MgLaCu2Al (I-4m2)

The starting structure is a calculated one from the Alexandria database (agm005021274).

Structure relaxed by r2SCAN in our DFT code. Also run on that structure: the hybrid HSE06 (our DFT code). Relaxed separately: PBEsol (our DFT code) and the machine-learned potential PET-OMat-S.

Computing times, on virtual CPUs of a shared AMD EPYC server
Method | k-points | One run
r2SCAN (our DFT code) | 9×9×9 | 46 s on 1 CPU
r2SCAN (VASP) | 9×9×9 | not given
PBEsol (our DFT code) | 9×9×9 | 37 s on 1 CPU
TM (VASP) | 9×9×9 | not given
r2SCAN+SOC (our DFT code) | 9×9×9 | 70 s on 2 CPUs
HSE06 (our DFT code) | 9×9×9 | 1.7 min on 8 CPUs
HSEsol (our DFT code) | 9×9×9 | 1.9 min on 8 CPUs
PET-OMat-S | n/a | under 1 s on 1 CPU
One run is the wall time to compute the 5-atom cell from scratch, at fixed geometry with those k-points, plus any analysis of its bands, orbitals and charges, which differs between methods.

HSE06 tends to make a metal's bands too wide and its moments too large, so a GGA is often nearer to measurement. The density of states is a broadened average over interpolated bands, and can be 20% or more from the value at the Fermi level itself.

The crystal is tetragonal (I-4m2). Its primitive cell in JSON:
{"lattice_angstrom": [[4.1819, 0.0, 0.0], [0.0, 4.1819, 0.0], [2.0909, 2.0909, 5.6564]], "species": ["Mg", "Al", "Cu", "Cu", "La"], "fractional": [[0.25, 0.75, 0.5], [0.75, 0.25, 0.5], [0.6108, 0.6108, 0.7785], [0.3892, 0.3892, 0.2215], [0.0, 0.0, 0.0]]}

Property | r2SCAN | HSE06 | PBEsol | PET-OMat-S
Formation energy (eV/atom) | −0.248 | n/a | −0.219 | −0.264
Volume per atom (Å³) | 19.78 | n/a | 19.26 | 19.95
Bulk modulus (GPa) | n/a | n/a | 75 | 67
Density of states at E_F (states/eV per atom) | 0.77 | 0.66 | 0.78 | n/a
Highest phonon at Γ (cm⁻¹) | n/a | n/a | 297 | 286

It has no band gap in r2SCAN. It has none in HSE06 or HSEsol either.

At 0 K, PBEsol finds no imaginary vibration at the zone centre.